Relaxed structures: Bi3O4Br

One point defect at a time was put into Bi3O4Br: Br vacancy; Bi vacancy (8-fold site); Bi interstitial. The perfect cell has 32 atoms. Its lattice was held, and the atoms relaxed.

A neutral Br vacancy in Bi3O4Br (P4/mmm), 32-atom cell, relaxed in r2SCAN (VASP):
{"group": "I4/mmm", "cell": {"a": 7.897, "c": 18.698}, "sites": [["Bi", "4d", 0, 0.5, 0.25], ["Bi", "4e", 0, 0, 0.2515], ["Bi", "16m", 0.2493, 0.2493, 0.1133], ["Br", "2a", 0, 0, 0], ["Br", "4c", 0, 0.5, 0], ["O", "16n", 0, 0.2481, 0.3285], ["O", "16n", 0, 0.2512, 0.1691]]}

A neutral Br vacancy in Bi3O4Br (P4/mmm), 32-atom cell, relaxed in PBEsol (Quantum ESPRESSO):
{"group": "I4/mmm", "cell": {"a": 7.877, "c": 18.386}, "sites": [["Bi", "4d", 0, 0.5, 0.25], ["Bi", "4e", 0, 0, 0.2516], ["Bi", "16m", 0.2488, 0.2488, 0.1109], ["Br", "2a", 0, 0, 0], ["Br", "4c", 0, 0.5, 0], ["O", "16n", 0, 0.2486, 0.3304], ["O", "16n", 0, 0.2504, 0.1689]]}

A neutral Bi vacancy (8-fold site) in Bi3O4Br (P4/mmm), 32-atom cell, relaxed in r2SCAN (VASP):
{"group": "I4/mmm", "cell": {"a": 7.897, "c": 18.698}, "sites": [["Bi", "2b", 0, 0, 0.5], ["Bi", "4c", 0, 0.5, 0], ["Bi", "16m", 0.2449, 0.2449, 0.1338], ["Br", "4d", 0, 0.5, 0.25], ["Br", "4e", 0, 0, 0.2416], ["O", "16n", 0, 0.2335, 0.4289], ["O", "16n", 0, 0.2722, 0.0823]]}

A neutral Bi vacancy (8-fold site) in Bi3O4Br (P4/mmm), 32-atom cell, relaxed in PBEsol (Quantum ESPRESSO):
{"group": "I4/mmm", "cell": {"a": 7.877, "c": 18.386}, "sites": [["Bi", "2b", 0, 0, 0.5], ["Bi", "4c", 0, 0.5, 0], ["Bi", "16m", 0.2452, 0.2452, 0.1362], ["Br", "4d", 0, 0.5, 0.25], ["Br", "4e", 0, 0, 0.2434], ["O", "16n", 0, 0.2339, 0.4274], ["O", "16n", 0, 0.2721, 0.0832]]}

A neutral Bi interstitial in Bi3O4Br (P4/mmm), 32-atom cell, relaxed in r2SCAN (VASP):
{"group": "F222", "cell": {"a": 11.168, "b": 11.168, "c": 18.698}, "sites": [["Bi", "4c", 0.25, 0.25, 0.25], ["Bi", "8g", 0, 0, 0.2719], ["Bi", "8j", 0.125, 0.25, 0.75], ["Bi", "16k", 0.0174, 0.2419, 0.101], ["Bi", "16k", 0.2449, 0.0021, 0.1043], ["Br", "4a", 0, 0, 0], ["Br", "4b", 0, 0, 0.5], ["Br", "8h", 0.25, 0.25, 0.5004], ["O", "16k", 0.1202, 0.1125, 0.6579], ["O", "16k", 0.1231, 0.1255, 0.8469], ["O", "16k", 0.1235, 0.1256, 0.3328], ["O", "16k", 0.132, 0.1279, 0.1657]]}

A neutral Bi interstitial in Bi3O4Br (P4/mmm), 32-atom cell, relaxed in PBEsol (Quantum ESPRESSO):
{"group": "F222", "cell": {"a": 11.14, "b": 11.14, "c": 18.386}, "sites": [["Bi", "4c", 0.25, 0.25, 0.25], ["Bi", "8g", 0, 0, 0.2663], ["Bi", "8j", 0.125, 0.25, 0.75], ["Bi", "16k", 0.0163, 0.2441, 0.0997], ["Bi", "16k", 0.2462, 0.0039, 0.1029], ["Br", "4a", 0, 0, 0], ["Br", "4b", 0, 0, 0.5], ["Br", "8h", 0.25, 0.25, 0.5008], ["O", "16k", 0.1192, 0.1134, 0.6567], ["O", "16k", 0.1219, 0.1223, 0.8465], ["O", "16k", 0.1249, 0.1253, 0.3328], ["O", "16k", 0.1298, 0.1269, 0.1665]]}
